Crystal record: NbW3S6Se2 (P3m1)

This crystal was modelled from W2S3Se (P3m1; itself made from WS2 by substitution) by replacing 25% of the W by Nb in an ordered pattern. Its cell repeats the parent's along one axis only, so it is a superlattice, whose gap and energy can be far from those of a well-mixed alloy.

PBE+D3(BJ): plane-wave DFT, gave the structure

Computing times, on virtual CPUs of a shared Intel Xeon (Granite Rapids) server
Method | k-points | One run
PBE+D3(BJ) | 11×11×1 | 87 s on 1 CPU
r2SCAN+SOC | 11×11×1 | 7.5 min on 2 CPUs
One run is the wall time to compute the 12-atom cell from scratch, at fixed geometry with those k-points, plus any analysis of its bands, orbitals and charges, which differs between methods.

The density of states is a broadened average over interpolated bands, and can be 20% or more from the value at the Fermi level itself. The formation energy's elemental references include the S8 molecule.

The crystal is trigonal (P3m1). Its primitive cell in extended XYZ format, in Å:
12
Lattice="3.2214 0 0 -1.6107 2.7898 0 0 0 24.3725" pbc="T T T"
S 0 1.86 4.684
S 0 1.86 16.844
S 1.611 0.93 10.72
S 1.611 0.93 22.833
S 1.611 0.93 7.532
S 1.611 0.93 19.732
Se 0 1.86 1.433
Se 0 1.86 13.592
Nb 0 1.86 9.124
W 0 1.86 21.282
W 1.611 0.93 3.15
W 1.611 0.93 15.31

Property | PBE+D3(BJ)
Formation energy (eV/atom) | −0.905
Volume per atom (Å³) | 18.25
Density of states within 0.4 eV of E_F (states/eV per atom) | 0.20

It has no band gap in PBE+D3(BJ), and the states at the Fermi level are mainly Nb d and S p.